Relaxed structures: YRh3B

In YRh3B, every B atom was replaced by C, Al or Ga. Each began in the structure of YRh3B, and the atoms and the lattice relaxed within its symmetry.

YRh3B (Pm-3m), relaxed in MS2 (VASP):
{"group": "Pm-3m", "cell": {"a": 4.168}, "sites": [["B", "1b", 0.5, 0.5, 0.5], ["Rh", "3c", 0, 0.5, 0.5], ["Y", "1a", 0, 0, 0]]}

YRh3C (Pm-3m), relaxed in PBEsol (VASP):
{"group": "Pm-3m", "cell": {"a": 4.121}, "sites": [["C", "1b", 0.5, 0.5, 0.5], ["Rh", "3c", 0, 0.5, 0.5], ["Y", "1a", 0, 0, 0]]}

YRh3C (Pm-3m), relaxed in LDA (GPAW):
{"group": "Pm-3m", "cell": {"a": 4.098}, "sites": [["C", "1b", 0.5, 0.5, 0.5], ["Rh", "3c", 0, 0.5, 0.5], ["Y", "1a", 0, 0, 0]]}

YRh3C (Pm-3m), relaxed in MS2 (VASP):
{"group": "Pm-3m", "cell": {"a": 4.144}, "sites": [["C", "1b", 0.5, 0.5, 0.5], ["Rh", "3c", 0, 0.5, 0.5], ["Y", "1a", 0, 0, 0]]}

YRh3Al (Pm-3m), unstable to distortion according to a learned potential, relaxed in LDA (GPAW):
{"group": "Pm-3m", "cell": {"a": 4.421}, "sites": [["Al", "1b", 0.5, 0.5, 0.5], ["Rh", "3c", 0, 0.5, 0.5], ["Y", "1a", 0, 0, 0]]}

YRh3Al (Pm-3m), unstable to distortion according to a learned potential, relaxed in MS2 (VASP):
{"group": "Pm-3m", "cell": {"a": 4.467}, "sites": [["Al", "1b", 0.5, 0.5, 0.5], ["Rh", "3c", 0, 0.5, 0.5], ["Y", "1a", 0, 0, 0]]}

YRh3Ga (Pm-3m), unstable to distortion according to a learned potential, relaxed in PBEsol (VASP):
{"group": "Pm-3m", "cell": {"a": 4.509}, "sites": [["Ga", "1b", 0.5, 0.5, 0.5], ["Rh", "3c", 0, 0.5, 0.5], ["Y", "1a", 0, 0, 0]]}

YRh3Ga (Pm-3m), unstable to distortion according to a learned potential, relaxed in LDA (GPAW):
{"group": "Pm-3m", "cell": {"a": 4.479}, "sites": [["Ga", "1b", 0.5, 0.5, 0.5], ["Rh", "3c", 0, 0.5, 0.5], ["Y", "1a", 0, 0, 0]]}

YRh3Ga (Pm-3m), unstable to distortion according to a learned potential, relaxed in MS2 (VASP):
{"group": "Pm-3m", "cell": {"a": 4.507}, "sites": [["Ga", "1b", 0.5, 0.5, 0.5], ["Rh", "3c", 0, 0.5, 0.5], ["Y", "1a", 0, 0, 0]]}

YRh3C (Pm-3m), held on the lattice of YRh3B, relaxed in PBEsol (VASP):
{"group": "Pm-3m", "cell": {"a": 4.149}, "sites": [["C", "1b", 0.5, 0.5, 0.5], ["Rh", "3c", 0, 0.5, 0.5], ["Y", "1a", 0, 0, 0]]}

YRh3C (Pm-3m), held on the lattice of YRh3B, relaxed in LDA (GPAW):
{"group": "Pm-3m", "cell": {"a": 4.123}, "sites": [["C", "1b", 0.5, 0.5, 0.5], ["Rh", "3c", 0, 0.5, 0.5], ["Y", "1a", 0, 0, 0]]}

YRh3C (Pm-3m), held on the lattice of YRh3B, relaxed in MS2 (VASP):
{"group": "Pm-3m", "cell": {"a": 4.168}, "sites": [["C", "1b", 0.5, 0.5, 0.5], ["Rh", "3c", 0, 0.5, 0.5], ["Y", "1a", 0, 0, 0]]}
